Relaxed structures: NbAg

The crystal structure of NbAg was changed from Pmma to P4/mmm, CuPt type or CsCl type. The composition was held, and the atoms and the lattice relaxed within each structure's symmetry.

NbAg (R-3m), unstable to distortion according to a learned potential, relaxed in r2SCAN (VASP):
{"group": "R-3m", "cell": {"a": 2.832, "c": 15.198}, "sites": [["Ag", "3b", 0, 0, 0.5], ["Nb", "3a", 0, 0, 0]]}
